Relaxed structures: Sn2Ge3Si3

In Sn2Ge3Si3, one Sn atom in 8 (next to 1 Ge and 3 Si) was replaced by Ga, In or Bi. All runs used one cell of 32 atoms, in which the atoms and the lattice relaxed.

Sn2Ge3Si3 (P3m1), relaxed in SCAN (GPAW):
{"group": "P3m1", "cell": {"a": 4.098, "c": 13.424}, "sites": [["Ge", "1a", 0, 0, 0.4085], ["Ge", "1b", "1/3", "2/3", 0.1365], ["Ge", "1c", "2/3", "1/3", 0.8536], ["Si", "1a", 0, 0, 0.0825], ["Si", "1a", 0, 0, 0.9082], ["Si", "1c", "2/3", "1/3", 0.6732], ["Sn", "1a", 0, 0, 0.6034], ["Sn", "1b", "1/3", "2/3", 0.334]]}

Sn2Ge3Si3 (P3m1), relaxed in LDA (CP2K):
{"group": "P3m1", "cell": {"a": 4.048, "c": 13.241}, "sites": [["Ge", "1a", 0, 0, 0.5918], ["Ge", "1b", "1/3", "2/3", 0.1467], ["Ge", "1c", "2/3", "1/3", 0.8627], ["Si", "1a", 0, 0, 0.0923], ["Si", "1a", 0, 0, 0.9169], ["Si", "1b", "1/3", "2/3", 0.3276], ["Sn", "1a", 0, 0, 0.3969], ["Sn", "1c", "2/3", "1/3", 0.6652]]}

Ga substituting for Sn (next to 1 Ge and 3 Si) in Sn2Ge3Si3 (P3m1), 1 in 8, relaxed in PBEsol (GPAW):
{"group": "P3m1", "cell": {"a": 8.131, "c": 13.438}, "sites": [["Ga", "1a", 0, 0, 0.6058], ["Ge", "1a", 0, 0, 0.4231], ["Ge", "1b", "1/3", "2/3", 0.1374], ["Ge", "1c", "2/3", "1/3", 0.8519], ["Ge", "3d", 0.1665, 0.333, 0.8503], ["Ge", "3d", 0.3327, 0.1663, 0.1373], ["Ge", "3d", 0.5013, 0.0026, 0.4102], ["Si", "1a", 0, 0, 0.0813], ["Si", "1a", 0, 0, 0.9076], ["Si", "1c", "2/3", "1/3", 0.6718], ["Si", "3d", 0.0001, 0.5001, 0.0819], ["Si", "3d", 0.0006, 0.5003, 0.9075], ["Si", "3d", 0.1591, 0.3181, 0.6701], ["Sn", "1b", "1/3", "2/3", 0.3343], ["Sn", "3d", 0.0043, 0.5022, 0.6041], ["Sn", "3d", 0.3258, 0.1629, 0.3342]]}

Ga substituting for Sn (next to 1 Ge and 3 Si) in Sn2Ge3Si3 (P3m1), 1 in 8, relaxed in LDA (CP2K):
{"group": "P3m1", "cell": {"a": 8.021, "c": 13.26}, "sites": [["Ga", "1a", 0, 0, 0.6046], ["Ge", "1a", 0, 0, 0.4227], ["Ge", "1b", "1/3", "2/3", 0.1382], ["Ge", "1c", "2/3", "1/3", 0.8514], ["Ge", "3d", 0.1664, 0.3328, 0.8497], ["Ge", "3d", 0.3327, 0.1663, 0.1384], ["Ge", "3d", 0.5011, 0.0022, 0.4098], ["Si", "1a", 0, 0, 0.082], ["Si", "1a", 0, 0, 0.9076], ["Si", "1c", "2/3", "1/3", 0.6713], ["Si", "3d", 0.0001, 0.5, 0.0824], ["Si", "3d", 0.0006, 0.5003, 0.9073], ["Si", "3d", 0.1587, 0.3174, 0.6695], ["Sn", "1b", "1/3", "2/3", 0.3349], ["Sn", "3d", 0.0041, 0.5021, 0.6035], ["Sn", "3d", 0.3264, 0.1632, 0.3352]]}

In substituting for Sn (next to 1 Ge and 3 Si) in Sn2Ge3Si3 (P3m1), 1 in 8, relaxed in PBEsol (GPAW):
{"group": "P3m1", "cell": {"a": 8.168, "c": 13.491}, "sites": [["Ge", "1a", 0, 0, 0.411], ["Ge", "1b", "1/3", "2/3", 0.1371], ["Ge", "1c", "2/3", "1/3", 0.8528], ["Ge", "3d", 0.1672, 0.3345, 0.8529], ["Ge", "3d", 0.334, 0.167, 0.1365], ["Ge", "3d", 0.5006, 0.0012, 0.4098], ["In", "1a", 0, 0, 0.601], ["Si", "1a", 0, 0, 0.0821], ["Si", "1a", 0, 0, 0.9083], ["Si", "1c", "2/3", "1/3", 0.6726], ["Si", "3d", 0.0002, 0.5001, 0.9086], ["Si", "3d", 0.1645, 0.3291, 0.674], ["Si", "3d", 0.5, 0.0001, 0.0821], ["Sn", "1b", "1/3", "2/3", 0.3341], ["Sn", "3d", 0.0032, 0.5016, 0.6039], ["Sn", "3d", 0.3313, 0.1656, 0.3326]]}

In substituting for Sn (next to 1 Ge and 3 Si) in Sn2Ge3Si3 (P3m1), 1 in 8, relaxed in LDA (CP2K):
{"group": "P3m1", "cell": {"a": 8.06, "c": 13.331}, "sites": [["Ge", "1a", 0, 0, 0.4092], ["Ge", "1b", "1/3", "2/3", 0.1384], ["Ge", "1c", "2/3", "1/3", 0.8521], ["Ge", "3d", 0.1674, 0.3347, 0.8523], ["Ge", "3d", 0.3341, 0.1671, 0.1378], ["Ge", "3d", 0.5005, 0.001, 0.4091], ["In", "1a", 0, 0, 0.5996], ["Si", "1a", 0, 0, 0.0826], ["Si", "1a", 0, 0, 0.9082], ["Si", "1c", "2/3", "1/3", 0.672], ["Si", "3d", 0.0002, 0.5001, 0.9088], ["Si", "3d", 0.1653, 0.3306, 0.6737], ["Si", "3d", 0.5001, 0.0002, 0.0827], ["Sn", "1b", "1/3", "2/3", 0.3351], ["Sn", "3d", 0.0026, 0.5013, 0.603], ["Sn", "3d", 0.3318, 0.1659, 0.3335]]}

Bi substituting for Sn (next to 1 Ge and 3 Si) in Sn2Ge3Si3 (P3m1), 1 in 8, relaxed in PBEsol (GPAW):
{"group": "P3m1", "cell": {"a": 8.238, "c": 13.462}, "sites": [["Bi", "1a", 0, 0, 0.6031], ["Ge", "1a", 0, 0, 0.3987], ["Ge", "1b", "1/3", "2/3", 0.1349], ["Ge", "1c", "2/3", "1/3", 0.8561], ["Ge", "3d", 0.0017, 0.5008, 0.4076], ["Ge", "3d", 0.1673, 0.3346, 0.8567], ["Ge", "3d", 0.3332, 0.1666, 0.135], ["Si", "1a", 0, 0, 0.0823], ["Si", "1a", 0, 0, 0.9076], ["Si", "1c", "2/3", "1/3", 0.6752], ["Si", "3d", 0.0002, 0.5001, 0.0832], ["Si", "3d", 0.1731, 0.3463, 0.6766], ["Si", "3d", 0.5001, 0.0002, 0.909], ["Sn", "1b", "1/3", "2/3", 0.3325], ["Sn", "3d", 0.3382, 0.1691, 0.3328], ["Sn", "3d", 0.5018, 0.0036, 0.6023]]}

Bi substituting for Sn (next to 1 Ge and 3 Si) in Sn2Ge3Si3 (P3m1), 1 in 8, relaxed in SCAN (GPAW):
{"group": "P3m1", "cell": {"a": 8.229, "c": 13.473}, "sites": [["Bi", "1a", 0, 0, 0.6027], ["Ge", "1a", 0, 0, 0.3988], ["Ge", "1b", "1/3", "2/3", 0.1353], ["Ge", "1c", "2/3", "1/3", 0.8555], ["Ge", "3d", 0.0015, 0.5007, 0.4076], ["Ge", "3d", 0.1672, 0.3344, 0.8562], ["Ge", "3d", 0.3335, 0.1667, 0.1352], ["Si", "1a", 0, 0, 0.0824], ["Si", "1a", 0, 0, 0.9081], ["Si", "1c", "2/3", "1/3", 0.6752], ["Si", "3d", 0.0001, 0.5001, 0.0829], ["Si", "3d", 0.1728, 0.3456, 0.6767], ["Si", "3d", 0.5002, 0.0005, 0.9093], ["Sn", "1b", "1/3", "2/3", 0.3329], ["Sn", "3d", 0.3378, 0.1689, 0.3329], ["Sn", "3d", 0.5015, 0.003, 0.6024]]}

Bi substituting for Sn (next to 1 Ge and 3 Si) in Sn2Ge3Si3 (P3m1), 1 in 8, relaxed in LDA (CP2K):
{"group": "P3m1", "cell": {"a": 8.132, "c": 13.268}, "sites": [["Bi", "1a", 0, 0, 0.6037], ["Ge", "1a", 0, 0, 0.3986], ["Ge", "1b", "1/3", "2/3", 0.1358], ["Ge", "1c", "2/3", "1/3", 0.8559], ["Ge", "3d", 0.0014, 0.5007, 0.4071], ["Ge", "3d", 0.1675, 0.3351, 0.8562], ["Ge", "3d", 0.3333, 0.1666, 0.1357], ["Si", "1a", 0, 0, 0.0826], ["Si", "1a", 0, 0, 0.9067], ["Si", "1c", "2/3", "1/3", 0.6748], ["Si", "3d", 0.0002, 0.5001, 0.9087], ["Si", "3d", 0.0003, 0.5001, 0.0836], ["Si", "3d", 0.1739, 0.3478, 0.6761], ["Sn", "1b", "1/3", "2/3", 0.3335], ["Sn", "3d", 0.3377, 0.1689, 0.3335], ["Sn", "3d", 0.5019, 0.0038, 0.6019]]}
